Relaxed structures: TaRhCu4

One point defect at a time was put into TaRhCu4: Rh vacancy; Cu-on-Ta antisite; H interstitial. The perfect cell has 24 atoms. Its lattice was held, and the atoms relaxed.

A neutral Rh vacancy in TaRhCu4 (F-43m), 24-atom cell, relaxed in r2SCAN:
{"group": "P-43m", "cell": {"a": 6.707}, "sites": [["Cu", "4e", 0.126, 0.126, 0.874], ["Cu", "12i", 0.1279, 0.3763, 0.6237], ["Rh", "3d", 0, 0, 0.5], ["Ta", "4e", 0.2434, 0.2434, 0.2434]]}

A neutral Rh vacancy in TaRhCu4 (F-43m), 24-atom cell, relaxed in PBEsol:
{"group": "P-43m", "cell": {"a": 6.681}, "sites": [["Cu", "4e", 0.1259, 0.1259, 0.8741], ["Cu", "12i", 0.1276, 0.3762, 0.6238], ["Rh", "3d", 0, 0, 0.5], ["Ta", "4e", 0.2436, 0.2436, 0.2436]]}

A neutral Cu-on-Ta antisite in TaRhCu4 (F-43m), 24-atom cell, relaxed in r2SCAN:
{"group": "P-43m", "cell": {"a": 6.707}, "sites": [["Cu", "1a", 0, 0, 0], ["Cu", "4e", 0.3744, 0.3744, 0.6256], ["Cu", "12i", 0.1225, 0.1225, 0.6288], ["Rh", "4e", 0.2608, 0.2608, 0.2608], ["Ta", "3c", 0, 0.5, 0.5]]}

A neutral Cu-on-Ta antisite in TaRhCu4 (F-43m), 24-atom cell, relaxed in PBEsol:
{"group": "P-43m", "cell": {"a": 6.681}, "sites": [["Cu", "1a", 0, 0, 0], ["Cu", "4e", 0.3745, 0.3745, 0.6255], ["Cu", "12i", 0.1227, 0.1227, 0.6286], ["Rh", "4e", 0.2604, 0.2604, 0.2604], ["Ta", "3c", 0, 0.5, 0.5]]}

A neutral H interstitial in TaRhCu4 (F-43m), 24-atom cell, relaxed in r2SCAN:
25
Lattice="-6.7069 0 0 0 0 6.7069 0 6.7069 0" pbc="T T T"
Ta -0.005 0.034 0.034
Cu -4.177 0.834 0.834
Cu -5.86 2.499 0.821
Cu -0.834 4.188 0.83
Cu -2.52 5.869 0.84
Rh -1.647 1.67 1.67
Rh -5.038 5.014 1.667
Cu -5.86 0.821 2.499
Cu -4.171 2.503 2.503
Cu -2.515 4.186 2.514
Cu -0.835 5.864 2.515
Ta -6.683 3.273 3.273
Ta -3.354 6.705 3.356
Cu -0.834 0.83 4.188
Cu -2.515 2.514 4.186
Cu -4.197 4.174 4.174
Cu -5.822 5.901 4.169
H -0.2 4.669 4.669
Rh -5.038 1.667 5.014
Rh -1.789 5.051 5.051
Cu -2.52 0.84 5.869
Cu -0.835 2.515 5.864
Cu -5.822 4.169 5.901
Cu -4.198 5.878 5.878
Ta -3.354 3.356 6.705

A neutral H interstitial in TaRhCu4 (F-43m), 24-atom cell, relaxed in PBEsol:
25
Lattice="-6.6811 0 0 0 0 6.6811 0 6.6811 0" pbc="T T T"
Ta -0.005 0.03 0.03
Cu -4.163 0.831 0.831
Cu -5.84 2.487 0.819
Cu -0.831 4.171 0.825
Cu -2.509 5.847 0.838
Rh -1.645 1.663 1.663
Rh -5.019 4.995 1.661
Cu -5.84 0.819 2.487
Cu -4.157 2.493 2.493
Cu -2.506 4.17 2.504
Cu -0.83 5.836 2.508
Ta -6.66 3.261 3.261
Ta -3.34 6.679 3.342
Cu -0.831 0.825 4.171
Cu -2.506 2.504 4.17
Cu -4.182 4.158 4.158
Cu -5.797 5.882 4.154
H -0.192 4.656 4.656
Rh -5.019 1.661 4.995
Rh -1.785 5.031 5.031
Cu -2.509 0.838 5.847
Cu -0.83 2.508 5.836
Cu -5.797 4.154 5.882
Cu -4.179 5.855 5.855
Ta -3.34 3.342 6.679
